Trigonal Ba3SiSeS3O from first principles

This crystal was built from Ba3GeO5 (P-43m) by replacing 80% of the O by S in an ordered pattern, then replacing Ge by Si, then replacing 25% of the S by Se in an ordered pattern.

How was it computed?
Our DFT code relaxed the cell in r2SCAN, with our DFT code's soft PAW datasets, plane waves to 500 eV, Gaussian smearing of 0.02 eV. That geometry also served for the hybrid HSE06 (VASP). A copy was also relaxed with PBEsol (our DFT code).

Computing times, on virtual CPUs of a shared AMD EPYC server
Method | k-points | One run
r2SCAN (our DFT code) | 4×4×4 | 49 s on 1 CPU
PBEsol (our DFT code) | 4×4×4 | 33 s on 1 CPU
r2SCAN+D3(BJ)-ATM (our DFT code) | 4×4×4 | 28 s on 1 CPU
DD-r2SCANH (VASP) | 3×3×3 | not given
HSE06 (VASP) | 3×3×3 | not given
HSE06+BSE (VASP) | 4×4×4 | not given
One run is the wall time to compute the 9-atom cell from scratch, at fixed geometry with those k-points, plus any analysis of its bands, orbitals and charges, which differs between methods. One run of DD-r2SCANH (VASP) leaves out the run for its permittivity. The time of a method with +BSE in its name includes its semilocal bands and screening, but not the run whose gap it borrows.

The formation energy's elemental references include the S8 molecule.

What does the calculation predict?
Band gap (eV): r2SCAN gives 3.19, HSE06 gives 3.77, PBEsol gives 2.65
Formation energy (eV/atom): r2SCAN gives −2.157, PBEsol gives −1.933
Volume per atom (Å³): r2SCAN gives 28.88, PBEsol gives 27.76
Mean static permittivity: r2SCAN gives 12.9, PBEsol gives 12.8

In r2SCAN the gap is nearly direct; the valence edge is mainly Se p. Excitons were added by the Bethe-Salpeter equation (HSE06+BSE, in VASP), on PBEsol bands moved rigidly to the gap of HSE06. In tests, such excitons' binding energies lay up to 35% above those of published calculations. The ions are held still. In a polar crystal their screening weakens the real binding, at times severalfold if it is well under 1 eV. The equation's k-mesh and limited bands can put its refractive index 5% off, or 10% near the absorption edge. HSE06's gap is often 1 to 3 eV too narrow in a wide-gap crystal, and about 1 eV in a thin film, which puts the excitons too low by as much, and an index up to 15% too high. In HSE06+BSE, the lowest direct exciton's binding energy is 0.49 eV and the mean refractive index at 589 nm is 2.43. The binding energy counts from the smallest direct gap, and that exciton is dark or weak.

What is known of its stability?
At 0 K, r2SCAN finds no imaginary vibration at the zone centre, though the machine-learned potential MACE-MPA-0 finds it unstable, with imaginary vibration in a supercell of 72 atoms (down to 45i cm⁻¹). Its r2SCAN energy of mixing from Ba3SiS4O and Ba3SiSe4O in the R3m structure is −5 meV/atom.

Where are the atoms?
The crystal is trigonal (R3m). Its primitive cell in fractional coordinates:
a, b, c = 6.4, 6.4, 6.4 Å; α, β, γ = 94.25°, 85.75°, 85.75°
Se 0.5029 0.4971 0.4971
S 0.2099 0.1645 0.1645
S 0.8355 0.7901 0.1645
S 0.8355 0.1645 0.7901
O 0.1849 0.8151 0.8151
Si 0.0258 0.9742 0.9742
Ba 0.9955 0.545 0.545
Ba 0.455 0.0045 0.545
Ba 0.455 0.545 0.0045